Relaxed structures: Ge2SSe

The amount of Cl in Ge2SSe was varied, by putting it in place of one S atom in cells of 32 and 16 atoms. In each cell the atoms and the lattice relaxed.

Cl substituting for S in Ge2SSe (Pmn21), 12.5% Cl, relaxed in rev-vdW-DF2 (VASP):
32
Lattice="0 0.0058 8.4926 7.5866 0.0029 4.2463 0 10.9462 0.0063" pbc="T T T"
Se 0 4.229 0.012
Ge 0 6.887 0.437
Ge 0 1.746 1.374
Se 1.891 6.63 2.176
Cl 0 9.854 2.249
S 3.837 9.865 2.153
Ge 1.9 4.066 2.578
Ge 5.739 9.594 3.749
Ge 2.081 9.597 3.899
S 1.922 1.049 4.248
S 5.679 1.082 4.203
Se 0 4.325 4.322
Se 3.794 4.307 4.301
Ge 0 6.909 4.717
Ge 3.789 6.895 4.696
Ge 0 1.326 5.85
Ge 3.795 1.374 5.868
Se 5.695 6.633 6.422
S 0 9.858 6.354
S 3.75 9.868 6.399
Se 1.897 6.593 6.455
Ge 1.929 3.995 6.764
Ge 5.686 4.069 6.825
Ge 1.848 9.597 7.995
Ge 5.506 9.6 8.145
S 1.908 1.085 8.449
S 5.665 1.052 8.494
Se 3.793 4.31 8.547
Ge 3.798 6.898 8.942
Ge 3.791 1.377 10.114
Se 5.689 6.596 10.701
Ge 5.658 3.998 11.01

Cl substituting for S in Ge2SSe (Pmn21), 25% Cl, relaxed in rev-vdW-DF2 (VASP):
16
Lattice="-3.7776 -0.0254 -4.3329 3.7776 -0.0254 -4.3329 0 -10.8733 -0.0591" pbc="T T T"
Se 0 -6.732 -8.662
Ge 0 -4.041 -8.193
Ge 0 -9.204 -7.325
Cl 0 -1.18 -6.495
Se -1.901 -4.346 -6.443
Se 1.901 -4.346 -6.443
Ge -1.863 -6.907 -6.065
Ge 1.863 -6.907 -6.065
Ge -2.1 -1.399 -4.717
Ge 2.1 -1.399 -4.717
S -1.891 -9.853 -4.441
S 1.891 -9.853 -4.441
Se 0 -6.63 -4.287
Ge 0 -4.047 -3.882
Ge 0 -9.554 -2.806
S 0 -1.098 -2.148
